Relaxed structures: Te

Shear strain was applied to pure Te between [100] and [001]. The strain is the decrease of the right angle between them, in hundredths of a radian. Only the atoms relaxed in the strained cells.

Te (Pm-3m), +1.12% shear strain between [100] and [001], relaxed in LDA (Quantum ESPRESSO):
{"group": "Cmmm", "cell": {"a": 4.403, "b": 4.453, "c": 3.131}, "sites": [["Te", "2b", 0, 0.5, 0]]}

Te (Pm-3m), +2.25% shear strain between [100] and [001], relaxed in LDA (Quantum ESPRESSO):
{"group": "Cmmm", "cell": {"a": 4.378, "b": 4.478, "c": 3.131}, "sites": [["Te", "2a", 0, 0, 0]]}

Te (Pm-3m), +3.38% shear strain between [100] and [001], relaxed in LDA (Quantum ESPRESSO):
{"group": "Cmmm", "cell": {"a": 4.353, "b": 4.503, "c": 3.131}, "sites": [["Te", "2b", 0, 0.5, 0]]}
